Relaxed structures: Y4SiSeS2

One point defect at a time was put into Y4SiSeS2: S vacancy (site 1 of 2); S vacancy (site 2 of 2); Se vacancy. The perfect cell has 32 atoms. Its lattice was held, and the atoms relaxed.

Y4SiSeS2 (P2/m), relaxed in PBEsol:
{"group": "P2/m", "cell": {"a": 6.833, "b": 3.962, "c": 6.903, "beta": 109.44}, "sites": [["S", "1e", 0.5, 0.5, 0], ["S", "1g", 0.5, 0, 0.5], ["Se", "1f", 0, 0.5, 0.5], ["Si", "1a", 0, 0, 0], ["Y", "2m", 0.2579, 0, 0.7622], ["Y", "2n", 0.2523, 0.5, 0.2444]]}

A neutral S vacancy (site 1 of 2) in Y4SiSeS2 (P2/m), 32-atom cell, relaxed in r2SCAN:
{"group": "C2/m", "cell": {"a": 13.847, "b": 16.06, "c": 8.047, "beta": 124.83}, "sites": [["S", "2b", 0, 0.5, 0], ["S", "4g", 0, 0.2504, 0], ["S", "8j", 0.2488, 0.3747, 0.4974], ["Se", "2c", 0, 0, 0.5], ["Se", "2d", 0, 0.5, 0.5], ["Se", "4h", 0, 0.2491, 0.5], ["Si", "8j", 0.2485, 0.1244, 0.9997], ["Y", "4i", 0.2467, 0, 0.2454], ["Y", "4i", 0.2473, 0.5, 0.2419], ["Y", "8j", 0.0016, 0.1262, 0.7585], ["Y", "8j", 0.0046, 0.3738, 0.7631], ["Y", "8j", 0.2448, 0.2501, 0.2401]]}

A neutral S vacancy (site 1 of 2) in Y4SiSeS2 (P2/m), 32-atom cell, relaxed in PBEsol:
{"group": "C2/m", "cell": {"a": 13.666, "b": 15.849, "c": 7.934, "beta": 124.87}, "sites": [["S", "2b", 0, 0.5, 0], ["S", "4g", 0, 0.25, 0], ["S", "8j", 0.2492, 0.3749, 0.4982], ["Se", "2c", 0, 0, 0.5], ["Se", "2d", 0, 0.5, 0.5], ["Se", "4h", 0, 0.2492, 0.5], ["Si", "8j", 0.2485, 0.1244, 0.9996], ["Y", "4i", 0.2469, 0.5, 0.2451], ["Y", "4i", 0.2481, 0, 0.2489], ["Y", "8j", 0.0003, 0.1266, 0.7566], ["Y", "8j", 0.0024, 0.3739, 0.7615], ["Y", "8j", 0.2446, 0.25, 0.2433]]}

A neutral S vacancy (site 2 of 2) in Y4SiSeS2 (P2/m), 32-atom cell, relaxed in r2SCAN:
{"group": "C2/m", "cell": {"a": 13.847, "b": 16.06, "c": 8.047, "beta": 124.83}, "sites": [["S", "2d", 0, 0.5, 0.5], ["S", "4h", 0, 0.2501, 0.5], ["S", "8j", 0.2494, 0.3748, 0.9988], ["Se", "8j", 0.2494, 0.1245, 0.4993], ["Si", "2a", 0, 0, 0], ["Si", "2b", 0, 0.5, 0], ["Si", "4g", 0, 0.249, 0], ["Y", "4i", 0.2427, 0.5, 0.2325], ["Y", "4i", 0.2447, 0, 0.2346], ["Y", "8j", 0.0033, 0.3743, 0.7571], ["Y", "8j", 0.0043, 0.1268, 0.7586], ["Y", "8j", 0.2474, 0.2504, 0.2385]]}

A neutral S vacancy (site 2 of 2) in Y4SiSeS2 (P2/m), 32-atom cell, relaxed in PBEsol:
{"group": "C2/m", "cell": {"a": 13.666, "b": 15.849, "c": 7.934, "beta": 124.87}, "sites": [["S", "2d", 0, 0.5, 0.5], ["S", "4h", 0, 0.25, 0.5], ["S", "8j", 0.2497, 0.375, 0.9992], ["Se", "8j", 0.2492, 0.1244, 0.4992], ["Si", "2a", 0, 0, 0], ["Si", "2b", 0, 0.5, 0], ["Si", "4g", 0, 0.2491, 0], ["Y", "4i", 0.244, 0.5, 0.2336], ["Y", "4i", 0.2468, 0, 0.2365], ["Y", "8j", 0.0034, 0.3746, 0.7538], ["Y", "8j", 0.0044, 0.1271, 0.7566], ["Y", "8j", 0.2495, 0.2505, 0.2402]]}

A neutral Se vacancy in Y4SiSeS2 (P2/m), 32-atom cell, relaxed in r2SCAN:
{"group": "C2/m", "cell": {"a": 13.847, "b": 16.06, "c": 8.047, "beta": 124.83}, "sites": [["S", "2a", 0, 0, 0], ["S", "2b", 0, 0.5, 0], ["S", "4g", 0, 0.2529, 0], ["S", "8j", 0.2488, 0.1254, 0.4997], ["Se", "2c", 0, 0, 0.5], ["Se", "4h", 0, 0.2505, 0.5], ["Si", "8j", 0.2484, 0.3757, 0.9963], ["Y", "4i", 0.2447, 0.5, 0.2397], ["Y", "4i", 0.2484, 0, 0.2476], ["Y", "8j", 0.0016, 0.3765, 0.7592], ["Y", "8j", 0.0048, 0.1265, 0.7649], ["Y", "8j", 0.2471, 0.2504, 0.2419]]}

A neutral Se vacancy in Y4SiSeS2 (P2/m), 32-atom cell, relaxed in PBEsol:
{"group": "C2/m", "cell": {"a": 13.666, "b": 15.849, "c": 7.934, "beta": 124.87}, "sites": [["S", "2a", 0, 0, 0], ["S", "2b", 0, 0.5, 0], ["S", "4g", 0, 0.2531, 0], ["S", "8j", 0.249, 0.1252, 0.4996], ["Se", "2c", 0, 0, 0.5], ["Se", "4h", 0, 0.2506, 0.5], ["Si", "8j", 0.2485, 0.3757, 0.9967], ["Y", "4i", 0.2449, 0.5, 0.2431], ["Y", "4i", 0.2468, 0, 0.2481], ["Y", "8j", 0.0002, 0.3759, 0.7585], ["Y", "8j", 0.0027, 0.1267, 0.7629], ["Y", "8j", 0.2471, 0.2503, 0.2454]]}
